Relaxed structures: C3H6O

In C3H6O, every O atom was replaced by S, Se or Te. Each began in the structure of C3H6O, and the atoms and the lattice relaxed within its symmetry.

C3H6O (P21/c), relaxed in r2SCAN+D4:
{"group": "P2_1/c", "cell": {"a": 9.292, "b": 4.065, "c": 8.88, "beta": 98.37}, "sites": [["C", "4e", 0.1197, 0.6166, 0.3384], ["C", "4e", 0.242, 0.0526, 0.9358], ["C", "4e", 0.3603, 0.1839, 0.8514], ["H", "4e", 0.0345, 0.7179, 0.3994], ["H", "4e", 0.1943, 0.2443, 0.0002], ["H", "4e", 0.2837, 0.6274, 0.5235], ["H", "4e", 0.3181, 0.1273, 0.2697], ["H", "4e", 0.4059, 0.5116, 0.2886], ["H", "4e", 0.4486, 0.2097, 0.4309], ["O", "4e", 0.1134, 0.658, 0.202]]}

C3H6S (P21/c), relaxed in r2SCAN+D3(BJ):
{"group": "P2_1/c", "cell": {"a": 10.016, "b": 4.054, "c": 10.026, "beta": 103.37}, "sites": [["C", "4e", 0.1474, 0.5905, 0.3201], ["C", "4e", 0.2702, 0.0637, 0.9094], ["C", "4e", 0.3788, 0.1935, 0.84], ["H", "4e", 0.0743, 0.6938, 0.3745], ["H", "4e", 0.2326, 0.2434, 0.4687], ["H", "4e", 0.3127, 0.6204, 0.4883], ["H", "4e", 0.3359, 0.1237, 0.2622], ["H", "4e", 0.4219, 0.5046, 0.2895], ["H", "4e", 0.4622, 0.1918, 0.415], ["S", "4e", 0.1149, 0.6332, 0.1548]]}

C3H6S (P21/c), relaxed in rVV10:
{"group": "P2_1/c", "cell": {"a": 9.711, "b": 4.162, "c": 9.983, "beta": 102.56}, "sites": [["C", "4e", 0.1454, 0.5771, 0.3228], ["C", "4e", 0.2716, 0.0739, 0.9129], ["C", "4e", 0.3822, 0.2149, 0.8422], ["H", "4e", 0.0699, 0.6849, 0.3774], ["H", "4e", 0.233, 0.2456, 0.4775], ["H", "4e", 0.3181, 0.6131, 0.4883], ["H", "4e", 0.3362, 0.0986, 0.2681], ["H", "4e", 0.4271, 0.0295, 0.786], ["H", "4e", 0.4689, 0.1772, 0.4181], ["S", "4e", 0.1147, 0.6218, 0.1559]]}

C3H6S (P21/c), relaxed in r2SCAN+D4:
{"group": "P2_1/c", "cell": {"a": 10.074, "b": 4.082, "c": 10.059, "beta": 103.6}, "sites": [["C", "4e", 0.1476, 0.5889, 0.32], ["C", "4e", 0.2702, 0.0633, 0.9093], ["C", "4e", 0.3784, 0.191, 0.8403], ["H", "4e", 0.0748, 0.6898, 0.3741], ["H", "4e", 0.2332, 0.2446, 0.4683], ["H", "4e", 0.3124, 0.6198, 0.4881], ["H", "4e", 0.3358, 0.1273, 0.2626], ["H", "4e", 0.421, 0.5064, 0.2901], ["H", "4e", 0.4617, 0.1956, 0.4153], ["S", "4e", 0.1147, 0.6312, 0.155]]}

C3H6Se (P21/c), relaxed in r2SCAN+D3(BJ):
{"group": "P2_1/c", "cell": {"a": 7.497, "b": 4.844, "c": 10.817, "beta": 102.62}, "sites": [["C", "4e", 0.0812, 0.0939, 0.8346], ["C", "4e", 0.2752, 0.1452, 0.909], ["C", "4e", 0.3882, 0.1672, 0.3439], ["H", "4e", 0.0136, 0.5569, 0.384], ["H", "4e", 0.2669, 0.2321, 0.0011], ["H", "4e", 0.3232, 0.5343, 0.8236], ["H", "4e", 0.3415, 0.5563, 0.4278], ["H", "4e", 0.4049, 0.2446, 0.7542], ["H", "4e", 0.4752, 0.6367, 0.0977], ["Se", "4e", 0.0806, 0.576, 0.1703]]}

C3H6Se (P21/c), relaxed in rVV10:
{"group": "P2_1/c", "cell": {"a": 7.545, "b": 4.868, "c": 10.733, "beta": 102.49}, "sites": [["C", "4e", 0.084, 0.0965, 0.8366], ["C", "4e", 0.278, 0.1494, 0.9109], ["C", "4e", 0.3912, 0.1636, 0.3443], ["H", "4e", 0.0174, 0.5557, 0.3868], ["H", "4e", 0.2705, 0.2369, 0.0045], ["H", "4e", 0.328, 0.5399, 0.8248], ["H", "4e", 0.3447, 0.5524, 0.4304], ["H", "4e", 0.4059, 0.2488, 0.7526], ["H", "4e", 0.4712, 0.6365, 0.0974], ["Se", "4e", 0.0819, 0.5725, 0.1677]]}

C3H6Se (P21/c), relaxed in r2SCAN+D4:
{"group": "P2_1/c", "cell": {"a": 7.538, "b": 4.852, "c": 10.898, "beta": 102.88}, "sites": [["C", "4e", 0.0812, 0.0954, 0.834], ["C", "4e", 0.2748, 0.1461, 0.908], ["C", "4e", 0.3874, 0.1676, 0.3432], ["H", "4e", 0.0143, 0.5549, 0.3832], ["H", "4e", 0.2672, 0.2333, 0.9994], ["H", "4e", 0.323, 0.5337, 0.8225], ["H", "4e", 0.3406, 0.5554, 0.4268], ["H", "4e", 0.4038, 0.2434, 0.7543], ["H", "4e", 0.4764, 0.6372, 0.0985], ["Se", "4e", 0.0792, 0.5745, 0.1707]]}

C3H6Te (P21/c), relaxed in r2SCAN+D3(BJ):
{"group": "P2_1/c", "cell": {"a": 10.384, "b": 3.837, "c": 11.714, "beta": 108.31}, "sites": [["C", "4e", 0.1752, 0.565, 0.3079], ["C", "4e", 0.2895, 0.1293, 0.8896], ["C", "4e", 0.416, 0.1713, 0.8526], ["H", "4e", 0.0944, 0.6366, 0.344], ["H", "4e", 0.2476, 0.1089, 0.3977], ["H", "4e", 0.3125, 0.0221, 0.9806], ["H", "4e", 0.3928, 0.1936, 0.2667], ["H", "4e", 0.4589, 0.5819, 0.3425], ["H", "4e", 0.493, 0.1793, 0.4194], ["Te", "4e", 0.1399, 0.6493, 0.1332]]}

C3H6Te (P21/c), relaxed in rVV10:
{"group": "P2_1/c", "cell": {"a": 10.346, "b": 3.785, "c": 11.746, "beta": 107.61}, "sites": [["C", "4e", 0.1772, 0.5683, 0.3109], ["C", "4e", 0.2905, 0.1375, 0.8902], ["C", "4e", 0.4202, 0.1682, 0.8545], ["H", "4e", 0.0956, 0.6438, 0.3475], ["H", "4e", 0.2487, 0.0895, 0.3917], ["H", "4e", 0.311, 0.0452, 0.9831], ["H", "4e", 0.4, 0.2051, 0.2668], ["H", "4e", 0.4639, 0.5932, 0.349], ["H", "4e", 0.4966, 0.1733, 0.4198], ["Te", "4e", 0.1392, 0.6422, 0.1331]]}

C3H6Te (P21/c), relaxed in r2SCAN+D4:
{"group": "P2_1/c", "cell": {"a": 10.463, "b": 3.877, "c": 11.762, "beta": 108.64}, "sites": [["C", "4e", 0.1741, 0.562, 0.3055], ["C", "4e", 0.2884, 0.1278, 0.8879], ["C", "4e", 0.414, 0.1701, 0.8516], ["H", "4e", 0.0936, 0.6306, 0.3412], ["H", "4e", 0.2473, 0.1139, 0.3976], ["H", "4e", 0.3116, 0.0174, 0.9782], ["H", "4e", 0.3911, 0.1945, 0.2661], ["H", "4e", 0.4565, 0.5802, 0.3411], ["H", "4e", 0.4908, 0.1833, 0.4188], ["Te", "4e", 0.1392, 0.6498, 0.1318]]}
